Crystal record: Pd3In (P63/mmc)

The starting structure is a calculated one from the Alexandria database (agm002307637).

r2SCAN: meta-GGA DFT (our DFT code), gave the structure
PBEsol: plane-wave DFT (our DFT code), relaxed for itself

Computing times, on virtual CPUs of a shared AMD EPYC server
Method | k-points | One run
r2SCAN (our DFT code) | 8×8×9 | 44 s on 1 CPU
PBEsol (our DFT code) | 8×8×9 | 29 s on 1 CPU
MS-PBEl (VASP) | 8×8×9 | not given
r2SCAN+rVV10 (our DFT code) | 8×8×9 | 27 s on 1 CPU
HSE06 (our DFT code) | 7×7×7 | 41 s on 8 CPUs
HSEsol+SOC (our DFT code) | 7×7×7 | 2.6 min on 16 CPUs
One run is the wall time to compute the 8-atom cell from scratch, at fixed geometry with those k-points, plus any analysis of its bands, orbitals and charges, which differs between methods.

The resistivity is only the part that phonons cause in a perfect, ordered crystal, by the Boltzmann equation with harmonic phonons and no thermal expansion. In tests, half of 74 compounds measured 1.1 to 2 times r2SCAN's value, or 1.2 to 2.1 times PBEsol's, in part from their defects. A quarter measured more, carbides often several times as much, and a few about a third less than was computed. The mean over directions is the inverse of the mean conductivity, and is near a polycrystal's value.

Formation energy (eV/atom): r2SCAN gives −0.483, PBEsol gives −0.445
Volume per atom (Å³): r2SCAN gives 16.01, PBEsol gives 15.67
Resistivity from phonons at 300 K (mean over directions), in μΩ cm: r2SCAN gives 12.80, PBEsol gives 20.78
Bulk modulus (GPa): PBEsol gives 172

It has no band gap in r2SCAN, and the states at the Fermi level are mainly Pd d. It has none in HSE06 or HSEsol+SOC either.

At 0 K, r2SCAN finds no imaginary vibration in a supercell of 96 atoms.

The crystal is hexagonal (P63/mmc). Its primitive cell in extended XYZ format, in Å:
8
Lattice="5.6913 0 0 -2.8456 4.9288 0 0 0 4.566" pbc="T T T"
Pd 2.846 3.296 1.142
Pd 0 1.632 3.425
Pd -1.432 4.113 3.425
Pd 4.278 0.816 1.142
Pd 1.414 0.816 1.142
Pd 1.432 4.113 3.425
In 0 3.286 1.142
In 2.846 1.643 3.425